Relaxed structures: CoCuAl2

Hydrostatic pressure was applied to CoCuAl2. The atoms and the lattice relaxed at each pressure.

CoCuAl2 (P4/mmm), at 2.5 GPa, relaxed in PBEsol (VASP):
{"group": "P4/mmm", "cell": {"a": 2.83, "c": 5.931}, "sites": [["Al", "2h", 0.5, 0.5, 0.2352], ["Co", "1a", 0, 0, 0], ["Cu", "1b", 0, 0, 0.5]]}

CoCuAl2 (P4/mmm), at 5 GPa, relaxed in PBEsol (VASP):
{"group": "P4/mmm", "cell": {"a": 2.818, "c": 5.894}, "sites": [["Al", "2h", 0.5, 0.5, 0.2357], ["Co", "1a", 0, 0, 0], ["Cu", "1b", 0, 0, 0.5]]}

CoCuAl2 (P4/mmm), at 7.5 GPa, relaxed in PBEsol (VASP):
{"group": "P4/mmm", "cell": {"a": 2.807, "c": 5.86}, "sites": [["Al", "2h", 0.5, 0.5, 0.2362], ["Co", "1a", 0, 0, 0], ["Cu", "1b", 0, 0, 0.5]]}

CoCuAl2 (P4/mmm), at 10 GPa, relaxed in PBEsol (VASP):
{"group": "P4/mmm", "cell": {"a": 2.797, "c": 5.828}, "sites": [["Al", "2h", 0.5, 0.5, 0.2366], ["Co", "1a", 0, 0, 0], ["Cu", "1b", 0, 0, 0.5]]}
